Crystal record: SrTiB2C2 (P-3m1)

SrTiB2C2 was derived from SrHfB2C2 (P-3m1; itself made from LuBC by substitution) by replacing Hf by Ti.

How was it computed?
We optimised the atoms and lattice with plane-wave r2SCAN in VASP, keeping the symmetry. For comparison we relaxed it with PBEsol (GPAW) and the machine-learned potential PET-OMat-S.

Computing times, on virtual CPUs of a shared Intel Xeon server
Method | k-points | One run
r2SCAN (VASP) | 16×16×5 | not given
PBEsol (GPAW) | 16×16×5 | 74 s on 2 CPUs
LAK (VASP) | 16×16×5 | not given
PET-OMat-S | n/a | under 1 s on 1 CPU
One run is the wall time to compute the 6-atom cell from scratch, at fixed geometry with those k-points, plus any analysis of its bands, orbitals and charges, which differs between methods.

The formation energy's elemental references include diamond-cubic C. The density of states is a broadened average over interpolated bands, and can be 20% or more from the value at the Fermi level itself.

Where are the atoms?
The crystal is trigonal (P-3m1). Its primitive cell in POSCAR format:
SrTiB2C2
1.0
2.9076 0 0
-1.4538 2.518 0
0 0 7.9693
B C Sr Ti
2 2 1 1
Direct
0.6667 0.3333 0.2149
0.3333 0.6667 0.7851
0.6667 0.3333 0.7818
0.3333 0.6667 0.2182
0 0 0.5
0 0 0

What is known of its stability?
At 0 K, PET-OMat-S finds no imaginary vibration in a supercell of 24 atoms.

What does the calculation predict?
Formation energy (eV/atom): r2SCAN gives −0.269, PBEsol gives −0.281, PET-OMat-S gives −0.207
Volume per atom (Å³): r2SCAN gives 9.72, PBEsol gives 9.51, PET-OMat-S gives 9.78
Bulk modulus (GPa): PET-OMat-S gives 197
Density of states at E_F (states/eV per atom): r2SCAN gives 0.21, PBEsol gives 0.22

It has no band gap in r2SCAN, and the states at the Fermi level are mainly Ti d.